Computed properties of ZrNbMo2Ge2 (Pmn21)

ZrNbMo2Ge2 was built from HfMoSi (Pnma) by replacing 50% of the Hf by Zr in an ordered pattern, then replacing Hf by Nb, then replacing Si by Ge.

We optimised the atoms and lattice with plane-wave r2SCAN in our DFT code, keeping the symmetry. For comparison we relaxed it with the hybrid HSE06 (our DFT code) and PBEsol (our DFT code).

Computing times, on virtual CPUs of a shared AMD EPYC server
Method | k-points | One run
r2SCAN (our DFT code) | 5×9×4 | 2.5 min on 1 CPU
r2SCAN (GPAW) | 5×9×4 | not given
PBEsol (our DFT code) | 5×9×4 | 79 s on 1 CPU
TASK (VASP) | 5×9×4 | not given
r2SCAN+D3(BJ)-ATM (our DFT code) | 5×9×4 | 78 s on 1 CPU
HISS (our DFT code) | 5×9×4 | 1.8 min on 8 CPUs
HSE06 (our DFT code) | 5×9×4 | 87 s on 8 CPUs
One run is the wall time to compute the 12-atom cell from scratch, at fixed geometry with those k-points, plus any analysis of its bands, orbitals and charges, which differs between methods.

HSE06 tends to make a metal's bands too wide and its moments too large, so a GGA is often nearer to measurement. The density of states is a broadened average over interpolated bands, and can be 20% or more from the value at the Fermi level itself. The k-mesh alone can make changes of about 3% in the density of states, so its trend here is hardly resolved.

The crystal is orthorhombic (Pmn21). Its primitive cell in fractional coordinates:
a, b, c = 6.935, 3.506, 8.287 Å; α, β, γ = 90°, 90°, 90°
Ge 0.7451 0.25 0.361
Ge 0.2443 0.75 0.6409
Ge 0.7549 0.75 0.861
Ge 0.2557 0.25 0.1409
Mo 0.6289 0.25 0.061
Mo 0.3672 0.75 0.9382
Mo 0.8711 0.75 0.561
Mo 0.1328 0.25 0.4382
Zr 0.546 0.25 0.6667
Zr 0.954 0.75 0.1667
Nb 0.4534 0.75 0.3322
Nb 0.0466 0.25 0.8322

Property | r2SCAN | HSE06 | PBEsol
Formation energy (eV/atom) | −0.482 | −0.522 | −0.492
Volume per atom (Å³) | 16.79 | 16.58 | 16.44
Density of states within 0.4 eV of E_F (states/eV per atom) | 0.58 | 0.47 | 0.62

It has no band gap in r2SCAN, and the states at the Fermi level are mainly Mo d and Nb d. It has none in HISS or HSE06 either.

At 0 K, the machine-learned potential PET-MAD-S 1.6 finds no imaginary vibration in a supercell of 24 atoms.